Relaxed structures: Sn

In pure Sn, every Sn atom was replaced by C or Ge. Each began in the structure of Sn, and the atoms and the lattice relaxed within its symmetry.

C (R-3), relaxed in r2SCAN (VASP):
{"group": "R-3", "cell": {"a": 6.353, "c": 3.871}, "sites": [["C", "6c", 0, 0, 0.3018], ["C", "18f", 0.0401, 0.2699, 0.2704]]}
